Relaxed structures: In2Al4PSb5

In In2Al4PSb5, every Al atom was replaced by B or Ga. Each began in the structure of In2Al4PSb5, and the atoms and the lattice relaxed within its symmetry.

In2Al4PSb5 (Cm), relaxed in r2SCAN (VASP):
{"group": "Cm", "cell": {"a": 22.711, "b": 4.384, "c": 7.596, "beta": 109.52}, "sites": [["Al", "2a", 0.0011, 0.5, 0.4993], ["Al", "2a", 0.0036, 0, 0.0072], ["Al", "2a", 0.1632, 0.5, 0.9948], ["Al", "2a", 0.1745, 0, 0.51], ["In", "2a", 0.3282, 0.5, 0.5121], ["In", "2a", 0.3296, 0, 0.9761], ["P", "2a", 0.2861, 0, 0.6177], ["Sb", "2a", 0.1274, 0.5, 0.6222], ["Sb", "2a", 0.1277, 0, 0.1334], ["Sb", "2a", 0.286, 0.5, 0.1197], ["Sb", "2a", 0.4611, 0, 0.1249], ["Sb", "2a", 0.4615, 0.5, 0.6327]]}

In2B4PSb5 (Cm), relaxed in PBEsol (VASP):
{"group": "Cm", "cell": {"a": 20.953, "b": 3.822, "c": 6.722, "beta": 108.32}, "sites": [["B", "2a", 0.3346, 0.5, 0.1696], ["B", "2a", 0.3414, 0, 0.6732], ["B", "2a", 0.4879, 0.5, 0.9879], ["B", "2a", 0.49, 0, 0.489], ["In", "2a", 0.1639, 0.5, 0.2947], ["In", "2a", 0.169, 0, 0.8686], ["P", "2a", 0.2365, 0.5, 0.0657], ["Sb", "2a", 0.0241, 0.5, 0.1877], ["Sb", "2a", 0.0253, 0, 0.6949], ["Sb", "2a", 0.2286, 0, 0.5683], ["Sb", "2a", 0.3742, 0.5, 0.8763], ["Sb", "2a", 0.3745, 0, 0.3742]]}

In2Ga4PSb5 (Cm), relaxed in r2SCAN (VASP):
{"group": "Cm", "cell": {"a": 22.649, "b": 4.361, "c": 7.555, "beta": 109.46}, "sites": [["Ga", "2a", 0.3266, 0.5, 0.4909], ["Ga", "2a", 0.3368, 0, 0.0053], ["Ga", "2a", 0.4955, 0.5, 0.9912], ["Ga", "2a", 0.4985, 0, 0.5001], ["In", "2a", 0.1704, 0.5, 0.0249], ["In", "2a", 0.1719, 0, 0.4877], ["P", "2a", 0.2144, 0.5, 0.3835], ["Sb", "2a", 0.038, 0, 0.366], ["Sb", "2a", 0.0385, 0.5, 0.8747], ["Sb", "2a", 0.2144, 0, 0.8809], ["Sb", "2a", 0.3723, 0.5, 0.8676], ["Sb", "2a", 0.3729, 0, 0.3772]]}

In2Ga4PSb5 (Cm), relaxed in PBEsol (VASP):
{"group": "Cm", "cell": {"a": 22.552, "b": 4.344, "c": 7.525, "beta": 109.45}, "sites": [["Ga", "2a", 0.3264, 0.5, 0.4908], ["Ga", "2a", 0.337, 0, 0.0058], ["Ga", "2a", 0.4956, 0.5, 0.9911], ["Ga", "2a", 0.4988, 0, 0.5008], ["In", "2a", 0.1705, 0.5, 0.025], ["In", "2a", 0.1716, 0, 0.4867], ["P", "2a", 0.2141, 0.5, 0.3834], ["Sb", "2a", 0.0379, 0, 0.3658], ["Sb", "2a", 0.0388, 0.5, 0.8752], ["Sb", "2a", 0.2143, 0, 0.8802], ["Sb", "2a", 0.3722, 0.5, 0.8672], ["Sb", "2a", 0.373, 0, 0.3779]]}

In2Ga4PSb5 (Cm), held on the lattice of In2Al4PSb5, relaxed in r2SCAN (VASP):
{"group": "Cm", "cell": {"a": 22.704, "b": 4.386, "c": 7.594, "beta": 109.5}, "sites": [["Ga", "2a", 0.0015, 0.5, 0.4996], ["Ga", "2a", 0.0044, 0, 0.0083], ["Ga", "2a", 0.1632, 0.5, 0.995], ["Ga", "2a", 0.1734, 0, 0.5091], ["In", "2a", 0.328, 0.5, 0.5123], ["In", "2a", 0.3295, 0, 0.9752], ["P", "2a", 0.2857, 0, 0.6169], ["Sb", "2a", 0.1273, 0.5, 0.6233], ["Sb", "2a", 0.1277, 0, 0.1324], ["Sb", "2a", 0.2857, 0.5, 0.1192], ["Sb", "2a", 0.4615, 0, 0.125], ["Sb", "2a", 0.4621, 0.5, 0.6338]]}

In2Ga4PSb5 (Cm), held on the lattice of In2Al4PSb5, relaxed in PBEsol (VASP):
{"group": "Cm", "cell": {"a": 22.618, "b": 4.373, "c": 7.568, "beta": 109.48}, "sites": [["Ga", "2a", 0.3264, 0.5, 0.4909], ["Ga", "2a", 0.3369, 0, 0.0055], ["Ga", "2a", 0.4957, 0.5, 0.9915], ["Ga", "2a", 0.4988, 0, 0.5009], ["In", "2a", 0.1706, 0.5, 0.0249], ["In", "2a", 0.1717, 0, 0.4869], ["P", "2a", 0.214, 0.5, 0.383], ["Sb", "2a", 0.0379, 0, 0.366], ["Sb", "2a", 0.0387, 0.5, 0.8754], ["Sb", "2a", 0.2142, 0, 0.8802], ["Sb", "2a", 0.3722, 0.5, 0.8673], ["Sb", "2a", 0.3728, 0, 0.3775]]}
